Crystal record: Ag2PbHfO4 (P-3m1)

The starting structure is that of ScAgO2 (P6_3/mmc), with Sc replaced by equal parts of Pb and Hf in one ordered arrangement.

The geometry is from PBEsol (420 eV cutoff) under symmetry constraints. Values from the machine-learned potential MACE-MPA-0 and r2SCAN follow a separate relaxation.

Computing times, on virtual CPUs of a shared Intel Xeon (Granite Rapids) server
Method | k-points | One run
PBEsol | 12×12×3 | 55 s on 1 CPU
r2SCAN | 12×12×3 | 43 s on 1 CPU
MACE-MPA-0 | n/a | under 1 s on 1 CPU
One run is the wall time to compute the 8-atom cell from scratch, at fixed geometry with those k-points, plus any analysis of its bands, orbitals and charges, which differs between methods.

A machine-learned potential finds that this structure, once disturbed, distorts and gains at least 61 meV per atom. The density of states is a broadened average over interpolated bands, and can be 20% or more from the value at the Fermi level itself.

{"space_group": "P-3m1 (No. 164)", "abc_angstrom": [3.438, 3.438, 12.494], "angles": [90, 90, 120], "sites": [["O", "2d", 0.3333, 0.6667, 0.4353], ["O", "2d", 0.3333, 0.6667, 0.1057], ["Ag", "2d", 0.3333, 0.6667, 0.2655], ["Hf", "1b", 0, 0, 0.5], ["Pb", "1a", 0, 0, 0]]}

Property | Method and value
Formation energy (eV/atom) | PBEsol gives −1.250, MACE-MPA-0 gives −1.447, r2SCAN gives −1.360
Volume per atom (Å³) | PBEsol gives 15.98, MACE-MPA-0 gives 16.23, r2SCAN gives 16.24
Bulk modulus (GPa) | MACE-MPA-0 gives 98
Density of states at E_F (states/eV per atom) | PBEsol gives 0.40, r2SCAN gives 0.42

It has no band gap in PBEsol, and the states at the Fermi level are mainly O p and Hf d.

At 0 K, MACE-MPA-0 finds it unstable, with imaginary vibration in a supercell of 32 atoms (down to 86i cm⁻¹).